Relaxed structures: PdAg5Sn2

Films of PdAg5Sn2 with (11-20) faces were cut to different thicknesses. Each has the bulk's composition, and bare surfaces. The in-plane lattice was held at the bulk's, and all atoms relaxed.

The (11-20) surface of PdAg5Sn2 (P3m1), 4.6 Å film, relaxed in PBEsol:
24
Lattice="18.1098 0 0 0 5.3065 0 0 0 16.0637" pbc="T T F"
Sn 17.812 0.924 6.214
Sn 9.138 1.006 6.394
Ag 4.452 0.859 6.693
Ag 13.746 1.017 6.682
Ag 2.122 2.385 6.679
Ag 6.731 2.493 6.681
Ag 11.476 2.632 6.674
Pd 15.943 2.696 6.694
Ag 11.444 0.04 8.032
Pd 16.007 0.121 8.032
Ag 4.438 3.495 8.032
Sn 18.002 3.622 8.032
Sn 9.107 3.661 8.032
Ag 13.721 3.724 8.032
Ag 2.167 5.166 8.032
Ag 6.753 5.212 8.032
Ag 4.452 0.859 9.37
Ag 13.746 1.017 9.382
Ag 2.122 2.385 9.385
Ag 6.731 2.493 9.383
Ag 11.476 2.632 9.39
Pd 15.943 2.696 9.37
Sn 9.138 1.006 9.67
Sn 17.812 0.924 9.85

The (11-20) surface of PdAg5Sn2 (P3m1), 4.6 Å film, relaxed in r2SCAN:
24
Lattice="18.2951 0 0 0 5.3767 0 0 0 16.0637" pbc="T T F"
Sn 17.922 0.942 6.145
Sn 9.255 1.045 6.421
Ag 4.483 0.853 6.678
Ag 13.916 1.05 6.663
Ag 2.101 2.357 6.666
Ag 6.79 2.494 6.668
Ag 11.627 2.684 6.658
Pd 16.124 2.765 6.673
Ag 11.601 0.053 8.032
Pd 16.202 0.164 8.032
Ag 4.473 3.501 8.032
Sn 9.213 3.735 8.032
Sn 18.171 3.701 8.032
Ag 13.886 3.802 8.032
Ag 2.207 5.187 8.032
Ag 6.796 5.244 8.032
Ag 4.483 0.853 9.386
Ag 13.916 1.05 9.401
Ag 2.101 2.357 9.397
Ag 6.79 2.494 9.396
Ag 11.627 2.684 9.405
Pd 16.124 2.765 9.39
Sn 9.255 1.045 9.643
Sn 17.922 0.942 9.918

The (11-20) surface of PdAg5Sn2 (P3m1), 6.1 Å film, relaxed in PBEsol:
32
Lattice="18.1098 0 0 0 5.3065 0 0 0 17.5955" pbc="T T F"
Sn 17.276 1.363 5.95
Ag 14.018 0.359 6.325
Sn 9.003 0.627 6.406
Pd 15.258 2.922 6.845
Ag 12.356 2.978 6.8
Ag 4.403 0.782 6.889
Ag 1.915 2.234 6.86
Ag 6.808 2.283 6.969
Ag 11.511 0.334 7.571
Sn 17.795 3.773 7.646
Sn 9.511 3.285 7.879
Ag 6.775 4.922 7.863
Ag 4.406 3.35 7.965
Ag 2.127 5.001 7.981
Pd 16.111 0.378 8.082
Ag 13.714 1.671 8.823
Ag 13.714 4.324 8.772
Pd 16.111 3.031 9.514
Ag 4.406 0.697 9.631
Ag 2.127 2.348 9.615
Sn 9.511 0.632 9.716
Ag 6.775 2.268 9.733
Sn 17.795 1.119 9.95
Ag 11.511 2.987 10.025
Ag 6.808 4.936 10.626
Ag 4.403 3.436 10.707
Ag 1.915 4.887 10.736
Ag 12.356 0.325 10.795
Pd 15.258 0.269 10.751
Sn 9.003 3.28 11.19
Ag 14.018 3.012 11.27
Sn 17.276 4.016 11.645

The (11-20) surface of PdAg5Sn2 (P3m1), 6.1 Å film, relaxed in r2SCAN:
32
Lattice="18.2951 0 0 0 5.3767 0 0 0 17.5955" pbc="T T F"
Sn 17.398 1.366 5.898
Ag 14.229 0.354 6.303
Sn 9.139 0.747 6.453
Pd 15.41 2.946 6.805
Ag 12.498 2.979 6.8
Ag 4.412 0.787 6.885
Ag 1.906 2.234 6.855
Ag 6.837 2.301 6.999
Ag 11.692 0.292 7.534
Sn 17.938 3.828 7.537
Ag 6.83 4.972 7.783
Ag 4.427 3.396 7.942
Sn 9.588 3.431 7.894
Ag 2.12 5.031 7.957
Pd 16.335 0.4 8.112
Ag 13.897 1.677 8.831
Ag 13.897 4.365 8.765
Pd 16.335 3.089 9.483
Ag 2.12 2.343 9.638
Ag 4.427 0.708 9.654
Sn 9.588 0.743 9.701
Ag 6.83 2.284 9.812
Sn 17.938 1.139 10.058
Ag 11.692 2.98 10.062
Ag 6.837 4.989 10.596
Ag 4.412 3.475 10.71
Ag 1.906 4.922 10.74
Ag 12.498 0.29 10.795
Pd 15.41 0.258 10.791
Sn 9.139 3.435 11.143
Ag 14.229 3.042 11.292
Sn 17.398 4.055 11.697

The (11-20) surface of PdAg5Sn2 (P3m1), 7.7 Å film, relaxed in PBEsol:
40
Lattice="18.1098 0 0 0 5.3065 0 0 0 19.1273" pbc="T T F"
Sn 9.221 1.025 5.952
Sn 17.686 0.968 6.177
Ag 4.485 0.842 6.84
Ag 13.668 0.863 6.799
Ag 2.137 2.317 6.825
Ag 6.797 2.378 6.809
Ag 11.526 2.569 6.797
Pd 15.748 2.577 6.865
Sn 9.119 3.728 7.538
Sn 17.964 3.645 7.706
Ag 4.489 3.474 8.032
Ag 11.373 0.068 8.119
Pd 15.971 0.064 8.097
Ag 2.204 5.131 8.097
Ag 6.79 5.188 8.105
Ag 13.672 3.708 8.174
Ag 4.492 0.775 9.564
Sn 18.043 0.958 9.564
Sn 9.066 1.096 9.564
Ag 13.736 1.113 9.564
Ag 2.243 2.616 9.564
Ag 6.738 2.682 9.564
Ag 11.32 2.825 9.564
Pd 16.129 2.818 9.564
Ag 11.373 0.068 11.008
Pd 15.971 0.064 11.03
Ag 13.672 3.708 10.954
Ag 2.204 5.131 11.03
Ag 6.79 5.188 11.022
Ag 4.489 3.474 11.095
Sn 17.964 3.645 11.421
Sn 9.119 3.728 11.59
Ag 4.485 0.842 12.287
Ag 13.668 0.863 12.329
Ag 2.137 2.317 12.302
Ag 6.797 2.378 12.318
Ag 11.526 2.569 12.33
Pd 15.748 2.577 12.262
Sn 17.686 0.968 12.951
Sn 9.221 1.025 13.176

The (11-20) surface of PdAg5Sn2 (P3m1), 7.7 Å film, relaxed in r2SCAN:
40
Lattice="18.2951 0 0 0 5.3767 0 0 0 19.1273" pbc="T T F"
Sn 9.344 1.071 5.893
Sn 17.807 0.995 6.108
Ag 4.527 0.845 6.822
Ag 13.809 0.844 6.755
Ag 2.132 2.312 6.806
Ag 6.88 2.384 6.788
Ag 11.679 2.603 6.771
Pd 15.873 2.603 6.851
Sn 9.231 3.804 7.435
Sn 18.114 3.71 7.615
Ag 4.533 3.509 7.981
Ag 11.491 0.085 8.109
Pd 16.148 0.08 8.076
Ag 2.222 5.164 8.084
Ag 6.864 5.227 8.084
Ag 13.818 3.784 8.172
Ag 4.538 0.726 9.564
Sn 18.214 0.975 9.564
Sn 9.163 1.17 9.564
Ag 13.908 1.171 9.564
Ag 2.295 2.62 9.564
Ag 6.771 2.697 9.564
Ag 11.433 2.898 9.564
Pd 16.371 2.897 9.564
Ag 11.491 0.085 11.018
Ag 13.818 3.784 10.956
Ag 2.222 5.164 11.044
Ag 6.864 5.227 11.043
Pd 16.148 0.08 11.051
Ag 4.533 3.509 11.146
Sn 18.114 3.71 11.513
Sn 9.231 3.804 11.692
Ag 4.527 0.845 12.306
Ag 2.132 2.312 12.321
Ag 6.88 2.384 12.339
Pd 15.873 2.603 12.276
Ag 13.809 0.844 12.373
Ag 11.679 2.603 12.356
Sn 17.807 0.995 13.02
Sn 9.344 1.071 13.235
